Relaxed structures: ZnSiO3

In ZnSiO3, one Zn atom in 8 was replaced by As or Sn. All runs used one cell of 40 atoms, in which the atoms and the lattice relaxed.

As substituting for Zn in ZnSiO3 (Ibam), 1 in 8, spin-polarized, relaxed in PBEsol:
{"group": "C2", "cell": {"a": 11.208, "b": 10.519, "c": 10.547, "beta": 120.19}, "sites": [["As", "2a", 0, 0.315, 0], ["O", "4c", 0.0619, 0.9353, 0.176], ["O", "4c", 0.0627, 0.4787, 0.1588], ["O", "4c", 0.07, 0.4366, 0.6857], ["O", "4c", 0.073, 0.9922, 0.6769], ["O", "4c", 0.1191, 0.1214, 0.9116], ["O", "4c", 0.1248, 0.6116, 0.3983], ["O", "4c", 0.1259, 0.6391, 0.846], ["O", "4c", 0.1328, 0.1324, 0.3434], ["O", "4c", 0.1766, 0.7504, 0.0921], ["O", "4c", 0.1777, 0.8084, 0.5768], ["O", "4c", 0.1809, 0.277, 0.5662], ["O", "4c", 0.204, 0.3356, 0.056], ["Si", "4c", 0.0002, 0.0458, 0.766], ["Si", "4c", 0.0014, 0.5402, 0.7452], ["Si", "4c", 0.2432, 0.7095, 0.9933], ["Si", "4c", 0.246, 0.7073, 0.5145], ["Zn", "2a", 0, 0.8325, 0], ["Zn", "2b", 0, 0.3446, 0.5], ["Zn", "2b", 0, 0.8872, 0.5], ["Zn", "4c", 0.247, 0.4141, 0.2442], ["Zn", "4c", 0.2474, 0.8747, 0.2528]]}

Sn substituting for Zn in ZnSiO3 (Ibam), 1 in 8, relaxed in PBEsol:
{"group": "C2", "cell": {"a": 11.327, "b": 10.549, "c": 10.741, "beta": 120.65}, "sites": [["O", "4c", 0.0622, 0.9541, 0.1753], ["O", "4c", 0.0689, 0.4469, 0.1754], ["O", "4c", 0.0693, 0.9834, 0.6714], ["O", "4c", 0.0719, 0.4503, 0.6811], ["O", "4c", 0.1108, 0.6279, 0.8656], ["O", "4c", 0.1228, 0.1395, 0.3526], ["O", "4c", 0.131, 0.1269, 0.8958], ["O", "4c", 0.1348, 0.6107, 0.3882], ["O", "4c", 0.1693, 0.7628, 0.0962], ["O", "4c", 0.1739, 0.7953, 0.5739], ["O", "4c", 0.1826, 0.2923, 0.5656], ["O", "4c", 0.2248, 0.3269, 0.0666], ["Si", "4c", 0.0051, 0.0504, 0.7597], ["Si", "4c", 0.0059, 0.5343, 0.2544], ["Si", "4c", 0.2299, 0.7099, 0.9984], ["Si", "4c", 0.2487, 0.7088, 0.5084], ["Sn", "2a", 0, 0.3014, 0], ["Zn", "2a", 0, 0.8559, 0], ["Zn", "2b", 0, 0.355, 0.5], ["Zn", "2b", 0, 0.877, 0.5], ["Zn", "4c", 0.2432, 0.8988, 0.7524], ["Zn", "4c", 0.2456, 0.886, 0.2542]]}
